Monoclinic GaB2N3 from first principles

GaB2N3 was built from AlB2N3 (C2/m; itself made from BN by substitution) by replacing Al by Ga.

Structure relaxed by r2SCAN+rVV10 in the program VASP. Also run on that structure: the hybrid HSE06 (VASP). Relaxed separately: rev-vdW-DF2 (VASP).

Computing times, on virtual CPUs of a shared Intel Xeon server
Method | k-points | One run
r2SCAN+rVV10 (VASP) | 9×9×9 | 3.5 min on 8 CPUs
rev-vdW-DF2 (VASP) | 9×9×9 | 2.1 min on 6 CPUs
HSE06 (VASP) | 5×5×5 | 25 min on 16 CPUs
One run is the wall time to compute the 12-atom cell from scratch, at fixed geometry with those k-points, plus any analysis of its bands, orbitals and charges, which differs between methods.

A machine-learned potential finds that this structure, once disturbed, distorts and gains at least 50 meV per atom.

The crystal is monoclinic (C2/m). Its primitive cell in extended XYZ format, in Å:
12
Lattice="0 -2.6725 0 -7.2382 1.3363 0.033 -2.3587 1.3363 -6.4573" pbc="T T T"
B -7.135 1.336 -1.603
B -4.617 0 -4.824
B -4.98 0 -1.601
B -2.462 -1.336 -4.821
N -6.419 0 -1.647
N -5.304 1.336 -4.871
N -4.293 -1.336 -1.554
N -3.178 0 -4.777
N -1.301 0 -1.586
N -8.296 0 -4.838
Ga -7.141 1.336 -4.833
Ga -2.456 -1.336 -1.591

Ga has 3 N at 1.77 to 1.84 Å; B has 3 N at 1.41 to 1.52 Å.

Band gap (eV): r2SCAN+rVV10 gives 2.65, HSE06 gives 3.57, rev-vdW-DF2 gives 2.23
Formation energy (eV/atom): r2SCAN+rVV10 gives −0.822, rev-vdW-DF2 gives −0.746
Volume per atom (Å³): r2SCAN+rVV10 gives 10.43, rev-vdW-DF2 gives 10.61
Harmonic-mean electron mass (m_e): r2SCAN+rVV10 gives 0.596, rev-vdW-DF2 gives 0.597

In r2SCAN+rVV10 the gap is indirect; the valence edge is mainly N p; the conduction edge is mainly B p and Ga p.